Relaxed structures: Sr2RuSnO6

In Sr2RuSnO6, every Sr atom was replaced by Ba or Pb. Each began in the structure of Sr2RuSnO6, and the atoms and the lattice relaxed within its symmetry.

Ba2RuSnO6 (C2/m), held on the lattice of Sr2RuSnO6, spin-polarized, relaxed in PBEsol (VASP):
{"group": "C2/m", "cell": {"a": 9.723, "b": 5.604, "c": 5.708, "beta": 125.37}, "sites": [["Ba", "4i", 0.2492, 0.5, 0.7485], ["O", "4i", 0.2467, 0, 0.7471], ["O", "8j", 0, 0.2463, 0.2532], ["Ru", "2c", 0, 0, 0.5], ["Sn", "2b", 0, 0.5, 0]]}
